Relaxed structures: C4H8N2O2Se

Hydrostatic pressure was applied to C4H8N2O2Se. The atoms and the lattice relaxed at each pressure.

C4H8N2O2Se (P-1), relaxed in r2SCAN+D3(BJ)-ATM (our DFT code):
{"group": "P-1", "cell": {"a": 5.85, "b": 7.027, "c": 8.664, "alpha": 104.65, "beta": 90.41, "gamma": 105.91}, "sites": [["C", "2i", 0.0106, 0.9997, 0.725], ["C", "2i", 0.2711, 0.5999, 0.8751], ["C", "2i", 0.4554, 0.2269, 0.4761], ["C", "2i", 0.4905, 0.2577, 0.3241], ["H", "2i", 0.0507, 0.8997, 0.6173], ["H", "2i", 0.0507, 0.8766, 0.2982], ["H", "2i", 0.0833, 0.5207, 0.8749], ["H", "2i", 0.165, 0.5858, 0.636], ["H", "2i", 0.1687, 0.062, 0.8087], ["H", "2i", 0.2824, 0.1593, 0.5104], ["H", "2i", 0.3188, 0.7405, 0.9729], ["H", "2i", 0.3778, 0.5004, 0.8928], ["N", "2i", 0.305, 0.6442, 0.7211], ["N", "2i", 0.367, 0.7139, 0.4033], ["O", "2i", 0.1527, 0.6391, 0.4298], ["O", "2i", 0.4174, 0.7369, 0.268], ["Se", "2i", 0.2275, 0.1607, 0.1674]]}

C4H8N2O2Se (P-1), at 1.5 GPa, relaxed in HSE06+D3 (VASP):
{"group": "P-1", "cell": {"a": 5.81, "b": 6.722, "c": 8.441, "alpha": 75.77, "beta": 89.61, "gamma": 73.83}, "sites": [["C", "2i", 0.0093, 0.9993, 0.7288], ["C", "2i", 0.2583, 0.4037, 0.8823], ["C", "2i", 0.4514, 0.7737, 0.477], ["C", "2i", 0.4933, 0.7412, 0.3212], ["H", "2i", 0.044, 0.1347, 0.2933], ["H", "2i", 0.0468, 0.1036, 0.6175], ["H", "2i", 0.0679, 0.4832, 0.8823], ["H", "2i", 0.1603, 0.4197, 0.6373], ["H", "2i", 0.169, 0.9411, 0.8122], ["H", "2i", 0.2748, 0.8425, 0.5114], ["H", "2i", 0.3067, 0.2568, 0.9809], ["H", "2i", 0.3606, 0.5098, 0.9031], ["N", "2i", 0.299, 0.3598, 0.7243], ["N", "2i", 0.3748, 0.285, 0.4002], ["O", "2i", 0.1582, 0.3616, 0.4271], ["O", "2i", 0.4293, 0.2607, 0.2617], ["Se", "2i", 0.2357, 0.8375, 0.1611]]}

C4H8N2O2Se (P-1), at 1.5 GPa, relaxed in rVV10 (our DFT code):
{"group": "P-1", "cell": {"a": 5.803, "b": 6.626, "c": 8.459, "alpha": 75.75, "beta": 89.8, "gamma": 74.58}, "sites": [["C", "2i", 0.0169, 0.9939, 0.7295], ["C", "2i", 0.2592, 0.4049, 0.8863], ["C", "2i", 0.4495, 0.7735, 0.4759], ["C", "2i", 0.4906, 0.7414, 0.319], ["H", "2i", 0.0418, 0.1422, 0.2904], ["H", "2i", 0.0516, 0.1003, 0.6163], ["H", "2i", 0.0679, 0.4837, 0.886], ["H", "2i", 0.1595, 0.4183, 0.6397], ["H", "2i", 0.1788, 0.9361, 0.8117], ["H", "2i", 0.2724, 0.8412, 0.5111], ["H", "2i", 0.3086, 0.2556, 0.9857], ["H", "2i", 0.3624, 0.5149, 0.9056], ["N", "2i", 0.2997, 0.3589, 0.7273], ["N", "2i", 0.375, 0.2852, 0.4002], ["O", "2i", 0.1544, 0.3617, 0.4279], ["O", "2i", 0.4292, 0.2626, 0.2587], ["Se", "2i", 0.2274, 0.8357, 0.1575]]}

C4H8N2O2Se (P-1), at 1.5 GPa, relaxed in r2SCAN+D3(BJ) (our DFT code):
{"group": "P-1", "cell": {"a": 5.718, "b": 6.619, "c": 8.453, "alpha": 76.13, "beta": 89.81, "gamma": 74.99}, "sites": [["C", "2i", 0.0142, 0.9966, 0.73], ["C", "2i", 0.2576, 0.4076, 0.8836], ["C", "2i", 0.4492, 0.774, 0.4752], ["C", "2i", 0.4911, 0.7405, 0.3195], ["H", "2i", 0.0459, 0.1376, 0.2919], ["H", "2i", 0.0537, 0.1012, 0.619], ["H", "2i", 0.0663, 0.489, 0.882], ["H", "2i", 0.1593, 0.4199, 0.6389], ["H", "2i", 0.1752, 0.9379, 0.8129], ["H", "2i", 0.2716, 0.8429, 0.51], ["H", "2i", 0.3019, 0.26, 0.9818], ["H", "2i", 0.3651, 0.5139, 0.9045], ["N", "2i", 0.2989, 0.3612, 0.7259], ["N", "2i", 0.3744, 0.2853, 0.4018], ["O", "2i", 0.1555, 0.3626, 0.429], ["O", "2i", 0.4285, 0.2613, 0.2629], ["Se", "2i", 0.2304, 0.8357, 0.1593]]}

C4H8N2O2Se (P-1), at 1.5 GPa, relaxed in r2SCAN+D3(BJ)-ATM (our DFT code):
{"group": "P-1", "cell": {"a": 5.723, "b": 6.64, "c": 8.455, "alpha": 76.64, "beta": 89.67, "gamma": 75.14}, "sites": [["C", "2i", 0.0111, 0.001, 0.7302], ["C", "2i", 0.2536, 0.413, 0.8819], ["C", "2i", 0.4495, 0.7744, 0.4747], ["C", "2i", 0.493, 0.7385, 0.3197], ["H", "2i", 0.0471, 0.1335, 0.293], ["H", "2i", 0.051, 0.1055, 0.6202], ["H", "2i", 0.0634, 0.4965, 0.879], ["H", "2i", 0.1596, 0.4227, 0.6372], ["H", "2i", 0.171, 0.944, 0.813], ["H", "2i", 0.2723, 0.8454, 0.5087], ["H", "2i", 0.2934, 0.2671, 0.9797], ["H", "2i", 0.3633, 0.5171, 0.9042], ["N", "2i", 0.2973, 0.3649, 0.7247], ["N", "2i", 0.3762, 0.2838, 0.402], ["O", "2i", 0.1575, 0.3631, 0.4282], ["O", "2i", 0.4319, 0.256, 0.2641], ["Se", "2i", 0.2359, 0.8341, 0.1584]]}

C4H8N2O2Se (P-1), at 3 GPa, relaxed in HSE06+D3 (VASP):
{"group": "P-1", "cell": {"a": 5.706, "b": 6.512, "c": 8.339, "alpha": 75.91, "beta": 89.84, "gamma": 74.38}, "sites": [["C", "2i", 0.0166, 0.9957, 0.7306], ["C", "2i", 0.2568, 0.4051, 0.8865], ["C", "2i", 0.447, 0.7745, 0.4764], ["C", "2i", 0.4898, 0.7415, 0.3187], ["H", "2i", 0.0385, 0.1431, 0.2905], ["H", "2i", 0.0519, 0.1033, 0.6172], ["H", "2i", 0.0642, 0.4882, 0.8847], ["H", "2i", 0.1586, 0.4215, 0.6385], ["H", "2i", 0.1805, 0.938, 0.813], ["H", "2i", 0.2678, 0.8433, 0.5112], ["H", "2i", 0.302, 0.2536, 0.9856], ["H", "2i", 0.3627, 0.5128, 0.9094], ["N", "2i", 0.2993, 0.361, 0.7268], ["N", "2i", 0.3765, 0.2848, 0.3998], ["O", "2i", 0.1569, 0.3629, 0.4274], ["O", "2i", 0.4299, 0.2606, 0.2594], ["Se", "2i", 0.2288, 0.8375, 0.1571]]}

C4H8N2O2Se (P-1), at 3 GPa, relaxed in rVV10 (our DFT code):
{"group": "P-1", "cell": {"a": 5.734, "b": 6.436, "c": 8.362, "alpha": 75.98, "beta": 89.86, "gamma": 74.94}, "sites": [["C", "2i", 0.0209, 0.9922, 0.7308], ["C", "2i", 0.2566, 0.4083, 0.8892], ["C", "2i", 0.4463, 0.7751, 0.4756], ["C", "2i", 0.4889, 0.742, 0.317], ["H", "2i", 0.0365, 0.1494, 0.2887], ["H", "2i", 0.0519, 0.103, 0.616], ["H", "2i", 0.0636, 0.489, 0.8877], ["H", "2i", 0.1584, 0.4213, 0.6398], ["H", "2i", 0.1861, 0.9364, 0.8115], ["H", "2i", 0.2674, 0.8445, 0.5108], ["H", "2i", 0.3046, 0.2552, 0.9892], ["H", "2i", 0.3612, 0.5211, 0.9097], ["N", "2i", 0.2992, 0.361, 0.7288], ["N", "2i", 0.3771, 0.2845, 0.3994], ["O", "2i", 0.1545, 0.3636, 0.4273], ["O", "2i", 0.4308, 0.2606, 0.2563], ["Se", "2i", 0.2256, 0.8371, 0.1531]]}

C4H8N2O2Se (P-1), at 3 GPa, relaxed in r2SCAN+D3(BJ) (our DFT code):
{"group": "P-1", "cell": {"a": 5.65, "b": 6.417, "c": 8.348, "alpha": 76.29, "beta": 89.96, "gamma": 75.31}, "sites": [["C", "2i", 0.0193, 0.9941, 0.7315], ["C", "2i", 0.2559, 0.4106, 0.8872], ["C", "2i", 0.4459, 0.7752, 0.4748], ["C", "2i", 0.4889, 0.7411, 0.3172], ["H", "2i", 0.0396, 0.1458, 0.2901], ["H", "2i", 0.0547, 0.1035, 0.6187], ["H", "2i", 0.0626, 0.4932, 0.8848], ["H", "2i", 0.1582, 0.4226, 0.6396], ["H", "2i", 0.1839, 0.937, 0.8131], ["H", "2i", 0.2665, 0.8456, 0.5098], ["H", "2i", 0.3002, 0.2588, 0.9864], ["H", "2i", 0.3638, 0.5209, 0.909], ["N", "2i", 0.2989, 0.3631, 0.7279], ["N", "2i", 0.3763, 0.2853, 0.401], ["O", "2i", 0.1554, 0.3648, 0.4287], ["O", "2i", 0.4294, 0.2607, 0.2602], ["Se", "2i", 0.2271, 0.8374, 0.1548]]}

C4H8N2O2Se (P-1), at 3 GPa, relaxed in r2SCAN+D3(BJ)-ATM (our DFT code):
{"group": "P-1", "cell": {"a": 5.637, "b": 6.454, "c": 8.33, "alpha": 76.77, "beta": 89.39, "gamma": 75.79}, "sites": [["C", "2i", 0.0136, 0.9997, 0.7324], ["C", "2i", 0.2474, 0.4165, 0.885], ["C", "2i", 0.4462, 0.7755, 0.4753], ["C", "2i", 0.4927, 0.7383, 0.3181], ["H", "2i", 0.0434, 0.1405, 0.2899], ["H", "2i", 0.0515, 0.1076, 0.6199], ["H", "2i", 0.0557, 0.5027, 0.8803], ["H", "2i", 0.1576, 0.426, 0.6366], ["H", "2i", 0.1763, 0.9456, 0.8142], ["H", "2i", 0.2668, 0.8483, 0.5094], ["H", "2i", 0.2828, 0.2668, 0.9834], ["H", "2i", 0.3596, 0.5221, 0.9098], ["N", "2i", 0.2951, 0.3678, 0.7257], ["N", "2i", 0.3792, 0.2829, 0.4], ["O", "2i", 0.1582, 0.3647, 0.4265], ["O", "2i", 0.4357, 0.2532, 0.2602], ["Se", "2i", 0.2371, 0.8343, 0.1539]]}

C4H8N2O2Se (P-1), at 4.5 GPa, relaxed in HSE06+D3 (VASP):
{"group": "P-1", "cell": {"a": 5.593, "b": 6.391, "c": 8.254, "alpha": 75.92, "beta": 89.39, "gamma": 75.36}, "sites": [["C", "2i", 0.0174, 0.9936, 0.734], ["C", "2i", 0.2501, 0.4092, 0.888], ["C", "2i", 0.4444, 0.7757, 0.4764], ["C", "2i", 0.4907, 0.7411, 0.3174], ["H", "2i", 0.039, 0.1495, 0.2847], ["H", "2i", 0.0528, 0.1016, 0.618], ["H", "2i", 0.0548, 0.4907, 0.8859], ["H", "2i", 0.155, 0.425, 0.6379], ["H", "2i", 0.1836, 0.9401, 0.8153], ["H", "2i", 0.2624, 0.8456, 0.5111], ["H", "2i", 0.2945, 0.2562, 0.9881], ["H", "2i", 0.3573, 0.5208, 0.9107], ["N", "2i", 0.2958, 0.364, 0.7271], ["N", "2i", 0.3784, 0.2829, 0.3991], ["O", "2i", 0.1554, 0.361, 0.4273], ["O", "2i", 0.4332, 0.2566, 0.2573], ["Se", "2i", 0.2321, 0.8388, 0.1529]]}

C4H8N2O2Se (P-1), at 4.5 GPa, relaxed in r2SCAN+D3(BJ)-ATM (our DFT code):
{"group": "P-1", "cell": {"a": 5.568, "b": 6.321, "c": 8.267, "alpha": 76.49, "beta": 89.42, "gamma": 76.13}, "sites": [["C", "2i", 0.0186, 0.9951, 0.7339], ["C", "2i", 0.2474, 0.4146, 0.8879], ["C", "2i", 0.4437, 0.7756, 0.4756], ["C", "2i", 0.4905, 0.7393, 0.317], ["H", "2i", 0.0395, 0.1495, 0.2851], ["H", "2i", 0.0524, 0.4965, 0.8846], ["H", "2i", 0.0546, 0.1038, 0.6187], ["H", "2i", 0.1555, 0.4262, 0.6379], ["H", "2i", 0.1844, 0.9432, 0.8147], ["H", "2i", 0.2621, 0.8464, 0.5107], ["H", "2i", 0.2889, 0.2613, 0.987], ["H", "2i", 0.3565, 0.5269, 0.9115], ["N", "2i", 0.2951, 0.3671, 0.7273], ["N", "2i", 0.3792, 0.283, 0.3996], ["O", "2i", 0.1561, 0.3645, 0.4273], ["O", "2i", 0.4343, 0.2549, 0.2581], ["Se", "2i", 0.2323, 0.8345, 0.1523]]}
